Relaxed structures: GeSi2

In strained GeSi2, one Ge atom in 8 was replaced by P, Ga or Bi. All runs used one cell of 24 atoms, in which the atoms and the lattice normal to the strained plane relaxed.

GeSi2 (P-3m1), under +1% of biaxial strain in the (0001) plane ({111} on the underlying cubic axes), relaxed in PBEsol (VASP):
{"group": "P-3m1", "cell": {"a": 3.934, "c": 9.474}, "sites": [["Ge", "2c", 0, 0, 0.3704], ["Si", "2d", "1/3", "2/3", 0.0393], ["Si", "2d", "1/3", "2/3", 0.2873]]}

GeSi2 (P-3m1), under +1% of biaxial strain in the (0001) plane ({111} on the underlying cubic axes), relaxed in PBE (CP2K):
{"group": "P-3m1", "cell": {"a": 3.934, "c": 9.608}, "sites": [["Ge", "2c", 0, 0, 0.3704], ["Si", "2d", "1/3", "2/3", 0.0395], ["Si", "2d", "1/3", "2/3", 0.2853]]}

P substituting for Ge in GeSi2 (P-3m1), under +1% of biaxial strain in the (0001) plane ({111} on the underlying cubic axes), 1 in 8, relaxed in PBEsol (VASP):
{"group": "P3m1", "cell": {"a": 7.868, "c": 9.337}, "sites": [["Ge", "1a", 0, 0, 0.3753], ["Ge", "3d", 0.0017, 0.5008, 0.3682], ["Ge", "3d", 0.5011, 0.0022, 0.6292], ["P", "1a", 0, 0, 0.6327], ["Si", "1b", "1/3", "2/3", 0.0297], ["Si", "1b", "1/3", "2/3", 0.2822], ["Si", "1c", "2/3", "1/3", 0.7149], ["Si", "1c", "2/3", "1/3", 0.9666], ["Si", "3d", 0.1646, 0.3293, 0.7097], ["Si", "3d", 0.1649, 0.3299, 0.9605], ["Si", "3d", 0.3315, 0.1658, 0.0404], ["Si", "3d", 0.3335, 0.1668, 0.2914]]}

P substituting for Ge in GeSi2 (P-3m1), under +1% of biaxial strain in the (0001) plane ({111} on the underlying cubic axes), 1 in 8, relaxed in PBE (CP2K):
{"group": "P3m1", "cell": {"a": 7.868, "c": 9.543}, "sites": [["Ge", "1a", 0, 0, 0.3744], ["Ge", "3d", 0.0016, 0.5008, 0.3689], ["Ge", "3d", 0.5009, 0.0018, 0.6288], ["P", "1a", 0, 0, 0.6347], ["Si", "1b", "1/3", "2/3", 0.0319], ["Si", "1b", "1/3", "2/3", 0.2808], ["Si", "1c", "2/3", "1/3", 0.7165], ["Si", "1c", "2/3", "1/3", 0.964], ["Si", "3d", 0.1646, 0.3292, 0.7133], ["Si", "3d", 0.165, 0.3299, 0.9599], ["Si", "3d", 0.332, 0.166, 0.0406], ["Si", "3d", 0.3341, 0.1671, 0.2878]]}

Ga substituting for Ge in GeSi2 (P-3m1), under +1% of biaxial strain in the (0001) plane ({111} on the underlying cubic axes), 1 in 8, relaxed in PBEsol (VASP):
{"group": "P3m1", "cell": {"a": 7.868, "c": 9.511}, "sites": [["Ga", "1a", 0, 0, 0.6271], ["Ge", "1a", 0, 0, 0.3724], ["Ge", "3d", 0.0017, 0.5009, 0.6296], ["Ge", "3d", 0.5005, 0.0011, 0.3712], ["Si", "1b", "1/3", "2/3", 0.0429], ["Si", "1b", "1/3", "2/3", 0.2893], ["Si", "1c", "2/3", "1/3", 0.7117], ["Si", "1c", "2/3", "1/3", 0.9585], ["Si", "3d", 0.1658, 0.3316, 0.714], ["Si", "3d", 0.1675, 0.3351, 0.9606], ["Si", "3d", 0.3319, 0.1659, 0.2855], ["Si", "3d", 0.3342, 0.1671, 0.0385]]}

Bi substituting for Ge in GeSi2 (P-3m1), under +1% of biaxial strain in the (0001) plane ({111} on the underlying cubic axes), 1 in 8, spin-polarized, relaxed in PBEsol (VASP):
{"group": "P3m1", "cell": {"a": 7.868, "c": 9.566}, "sites": [["Bi", "1a", 0, 0, 0.6256], ["Ge", "1a", 0, 0, 0.3398], ["Ge", "3d", 0.0003, 0.5002, 0.371], ["Ge", "3d", 0.5016, 0.0031, 0.6281], ["Si", "1b", "1/3", "2/3", 0.0466], ["Si", "1b", "1/3", "2/3", 0.2911], ["Si", "1c", "2/3", "1/3", 0.7132], ["Si", "1c", "2/3", "1/3", 0.9576], ["Si", "3d", 0.1682, 0.3364, 0.9672], ["Si", "3d", 0.1809, 0.3618, 0.723], ["Si", "3d", 0.3359, 0.1679, 0.0369], ["Si", "3d", 0.3402, 0.1701, 0.2826]]}

Bi substituting for Ge in GeSi2 (P-3m1), under +1% of biaxial strain in the (0001) plane ({111} on the underlying cubic axes), 1 in 8, spin-polarized, relaxed in PBE (CP2K):
{"group": "P3m1", "cell": {"a": 7.868, "c": 9.796}, "sites": [["Bi", "1a", 0, 0, 0.6238], ["Ge", "1a", 0, 0, 0.3403], ["Ge", "3d", 0.0007, 0.5003, 0.3713], ["Ge", "3d", 0.5012, 0.0024, 0.6285], ["Si", "1b", "1/3", "2/3", 0.0474], ["Si", "1b", "1/3", "2/3", 0.2876], ["Si", "1c", "2/3", "1/3", 0.7163], ["Si", "1c", "2/3", "1/3", 0.9564], ["Si", "3d", 0.1683, 0.3367, 0.9661], ["Si", "3d", 0.1801, 0.3603, 0.726], ["Si", "3d", 0.3363, 0.1682, 0.038], ["Si", "3d", 0.3403, 0.1701, 0.2795]]}
